Relaxed structures: MgHgZnS3

In MgHgZnS3, one Hg atom in 5 was replaced by Sb, Au or Bi. All runs used one cell of 30 atoms, in which the atoms and the lattice relaxed.

MgHgZnS3 (C2), relaxed in r2SCAN (VASP):
{"group": "C2", "cell": {"a": 5.64, "b": 17.053, "c": 3.983, "beta": 134.91}, "sites": [["Hg", "2b", 0, 0.6637, 0.5], ["Mg", "2b", 0, 0.3391, 0.5], ["S", "2a", 0, 0.0705, 0], ["S", "2a", 0, 0.4222, 0], ["S", "2a", 0, 0.7579, 0], ["Zn", "2b", 0, 0.9966, 0.5]]}

MgHgZnS3 (started in C2), relaxed in PBEsol (VASP) (doubtful: it relaxed to a cell whose proportions differ from the given one's by over 8%):
{"group": "Imm2", "cell": {"a": 3.968, "b": 3.98, "c": 16.936}, "sites": [["Hg", "2a", 0, 0, 0.3366], ["Mg", "2a", 0, 0, 0.6611], ["S", "2b", 0, 0.5, 0.0769], ["S", "2b", 0, 0.5, 0.429], ["S", "2b", 0, 0.5, 0.7434], ["Zn", "2a", 0, 0, 0.0029]]}

MgHgZnS3 (started in C2), relaxed in vdW-DF3-opt1 (Quantum ESPRESSO):
{"group": "Imm2", "cell": {"a": 3.969, "b": 3.984, "c": 17.002}, "sites": [["Hg", "2a", 0, 0, 0.3365], ["Mg", "2a", 0, 0, 0.6609], ["S", "2b", 0, 0.5, 0.0775], ["S", "2b", 0, 0.5, 0.4295], ["S", "2b", 0, 0.5, 0.7423], ["Zn", "2a", 0, 0, 0.0033]]}

Sb substituting for Hg in MgHgZnS3 (C2), 1 in 5, spin-polarized, relaxed in r2SCAN (VASP):
30
Lattice="-3.9602 -7.9306 0 7.9293 -3.9698 0 1.9846 -5.9502 8.7788" pbc="T T T"
Zn 0.004 -7.932 0.042
Zn 4.015 -11.842 0.08
Zn 3.921 -7.993 0.08
Zn 0.02 -4.055 0.112
Zn 3.947 -3.879 0.112
S 5.919 -7.917 1.336
S 5.977 -3.988 1.336
S 1.967 -7.96 1.366
S -1.96 -7.905 1.366
S 1.984 -3.967 1.385
Mg 2.011 -9.951 2.786
Mg -2.022 -9.906 2.792
Mg 5.925 -9.884 2.786
Mg 2.029 -5.959 2.792
Mg 5.948 -5.952 2.829
S 0.002 -9.933 4.075
S 0.006 -5.932 4.075
S 3.964 -13.924 4.269
S 3.968 -9.917 4.265
S 3.972 -5.911 4.269
Hg 3.893 -11.949 5.843
Hg -0.016 -11.701 5.84
Hg 7.953 -8.134 5.84
Hg 4.044 -7.885 5.843
Sb 0.004 -7.932 6.289
S 5.953 -15.868 7.501
S 1.963 -11.907 7.515
S 5.973 -7.927 7.515
S 5.799 -11.882 7.697
S 2.137 -7.953 7.697

Sb substituting for Hg in MgHgZnS3 (C2), 1 in 5, spin-polarized, relaxed in PBEsol (VASP) (doubtful: it relaxed to a cell whose proportions differ from the given one's by over 8%):
30
Lattice="-3.9544 -7.8852 0 7.9198 -3.9481 0 1.9827 -5.9167 8.6984" pbc="T T T"
Zn 0.004 -7.887 0.025
Zn 4.009 -11.773 0.067
Zn 3.92 -7.95 0.067
Zn 0.024 -4.027 0.103
Zn 3.939 -3.862 0.103
S -1.955 -7.859 1.335
S 1.964 -7.916 1.335
S 5.917 -7.867 1.306
S 5.966 -3.97 1.306
S 1.982 -3.945 1.372
Mg 2.006 -9.895 2.76
Mg -2.019 -9.842 2.777
Mg 5.923 -9.828 2.76
Mg 2.028 -5.933 2.777
Mg 5.942 -5.919 2.812
S 0.004 -9.833 4.083
S 0.005 -5.942 4.083
S 3.964 -9.861 4.233
S 3.96 -13.862 4.254
S 3.969 -5.861 4.254
Hg 3.912 -11.875 5.793
Hg -0.003 -11.646 5.805
Hg 7.931 -8.077 5.805
Hg 4.017 -7.848 5.793
Sb 0.004 -7.887 6.205
S 5.947 -15.778 7.419
S 1.969 -11.836 7.435
S 5.959 -7.887 7.435
S 5.772 -11.816 7.615
S 2.157 -7.907 7.615

Au substituting for Hg in MgHgZnS3 (C2), 1 in 5, spin-polarized, relaxed in r2SCAN (VASP):
30
Lattice="-4.0601 -7.983 0 7.8477 -3.8549 0 1.8938 -5.919 8.5682" pbc="T T T"
Zn -0.109 -7.928 0.025
Zn -0.091 -3.957 0.026
Zn 3.934 -3.917 0.026
Zn 3.775 -11.789 0.083
Zn 3.855 -7.923 0.083
S -2.08 -7.948 1.325
S 1.862 -7.909 1.325
S 1.921 -3.937 1.265
S 5.83 -7.876 1.373
S 5.86 -3.852 1.373
Mg -2.135 -9.953 2.715
Mg 1.917 -5.904 2.715
Mg 1.803 -9.85 2.813
Mg 5.827 -9.861 2.813
Mg 5.845 -5.864 2.764
S 3.764 -13.837 4.157
S 3.815 -9.856 4.189
S -0.218 -9.818 4.169
S 0 -6.039 4.169
S 3.865 -5.875 4.157
Hg -0.161 -11.814 5.716
Hg 7.791 -7.898 5.716
Hg 3.88 -11.867 5.782
Au -0.109 -7.928 5.809
Hg 3.75 -7.845 5.782
S 5.709 -15.775 7.34
S 1.831 -11.858 7.324
S 5.798 -7.854 7.324
S 5.873 -11.873 7.372
S 1.756 -7.838 7.372

Au substituting for Hg in MgHgZnS3 (C2), 1 in 5, spin-polarized, relaxed in PBEsol (VASP) (doubtful: it relaxed to a cell whose proportions differ from the given one's by over 8%):
30
Lattice="-4.0449 -7.9523 0 7.8234 -3.8427 0 1.8892 -5.8975 8.5029" pbc="T T T"
Zn -0.107 -7.899 0.019
Zn -0.091 -3.937 0.015
Zn 3.923 -3.909 0.015
Zn 3.768 -11.754 0.072
Zn 3.843 -7.886 0.072
S 1.916 -3.923 1.239
S -2.07 -7.917 1.304
S 1.857 -7.881 1.304
S 5.812 -7.849 1.349
S 5.843 -3.839 1.349
Mg -2.121 -9.917 2.697
Mg 1.907 -5.88 2.697
Mg 5.828 -5.844 2.745
Mg 1.798 -9.815 2.799
Mg 5.813 -9.826 2.799
S 3.758 -13.776 4.145
S 3.853 -5.864 4.145
S -0.213 -9.785 4.167
S 3.805 -9.82 4.177
S 0 -6.013 4.167
Hg -0.161 -11.788 5.675
Au -0.107 -7.899 5.749
Hg 7.771 -7.852 5.675
Hg 3.868 -11.815 5.753
Hg 3.742 -7.825 5.753
S 5.694 -15.718 7.28
S 1.823 -11.814 7.263
S 5.859 -11.828 7.302
S 1.751 -7.813 7.302
S 5.788 -7.826 7.263

Bi substituting for Hg in MgHgZnS3 (C2), 1 in 5, relaxed in r2SCAN (VASP):
30
Lattice="-3.9846 -7.9206 0 7.9796 -3.9656 0 1.9975 -5.9431 8.7606" pbc="T T T"
Zn 4.045 -11.843 0.077
Zn 3.943 -7.968 0.077
Zn 0.004 -7.923 0.053
Zn 0.032 -4.03 0.116
Zn 3.961 -3.894 0.116
S 5.959 -7.896 1.324
S 6.014 -3.994 1.324
S 1.982 -7.953 1.365
S -1.974 -7.893 1.365
S 1.996 -3.962 1.404
Mg -2.043 -9.885 2.794
Mg 2.032 -9.945 2.768
Mg 5.956 -9.866 2.768
Mg 2.052 -5.96 2.794
Mg 5.986 -5.945 2.828
S 0.007 -9.908 4.063
S 0.001 -5.937 4.063
S 3.994 -9.906 4.24
S 3.986 -13.925 4.263
S 4.002 -5.886 4.263
Hg 3.885 -11.938 5.824
Hg 4.103 -7.874 5.824
Hg -0.015 -11.684 5.861
Hg 8.003 -8.127 5.861
Bi 0.004 -7.923 6.212
S 5.991 -15.849 7.496
S 1.973 -11.89 7.514
S 6.015 -7.921 7.514
S 5.775 -11.866 7.671
S 2.213 -7.946 7.671

Bi substituting for Hg in MgHgZnS3 (C2), 1 in 5, relaxed in PBEsol (VASP) (doubtful: it relaxed to a cell whose proportions differ from the given one's by over 8%):
30
Lattice="-4.0051 -7.9884 0 7.9887 -3.9835 0 1.9918 -5.986 8.6246" pbc="T T T"
Zn -0.009 -7.984 0.049
Zn 3.997 -11.93 0.102
Zn 3.975 -8.021 0.102
Zn 0 -4.029 0.078
Zn 3.988 -3.951 0.078
S -1.993 -7.977 1.34
S 1.976 -7.991 1.34
S 5.987 -7.963 1.327
S 1.994 -3.99 1.323
S 5.99 -4 1.327
Mg -2.044 -9.988 2.733
Mg 2.011 -9.996 2.737
Mg 5.961 -9.956 2.737
Mg 2.027 -5.981 2.733
Mg 5.988 -5.982 2.78
S -0.019 -10.082 4.113
S 0.002 -5.886 4.113
S 3.985 -13.985 4.178
S 3.986 -9.976 4.167
S 3.987 -5.967 4.178
Hg 3.925 -11.971 5.75
Bi -0.009 -7.984 5.818
Hg 4.047 -7.981 5.75
Hg -0.01 -12.048 5.851
Hg 7.981 -7.903 5.851
S 5.978 -15.962 7.428
S 1.997 -11.975 7.415
S 5.975 -7.977 7.415
S 5.872 -11.983 7.497
S 2.1 -7.969 7.497

Bi substituting for Hg in MgHgZnS3 (C2), 1 in 5, relaxed in vdW-DF3-opt1 (Quantum ESPRESSO):
30
Lattice="-3.9781 -7.8789 0 7.9611 -3.942 0 1.9915 -5.9105 8.7337" pbc="T T T"
Zn 0.002 -7.88 0.046
Zn 4.031 -11.779 0.074
Zn 3.934 -7.923 0.074
Zn 0.03 -4.018 0.118
Zn 3.952 -3.863 0.118
S 5.944 -7.846 1.315
S 5.999 -3.977 1.315
S -1.972 -7.853 1.351
S 1.976 -7.907 1.351
S 1.991 -3.94 1.399
Mg 2.031 -9.891 2.755
Mg -2.053 -9.83 2.789
Mg 5.934 -9.811 2.755
Mg 2.057 -5.93 2.789
Mg 5.972 -5.911 2.832
S 0.004 -9.831 4.05
S 0 -5.929 4.05
S 3.983 -9.851 4.228
S 3.972 -13.879 4.263
S 3.993 -5.823 4.263
Hg 3.9 -11.882 5.802
Hg 4.065 -7.82 5.802
Hg -0.009 -11.594 5.865
Hg 7.974 -8.108 5.865
Bi 0.002 -7.88 6.165
S 5.974 -15.761 7.474
S 1.979 -11.826 7.486
S 5.986 -7.876 7.486
S 5.758 -11.795 7.644
S 2.207 -7.907 7.644
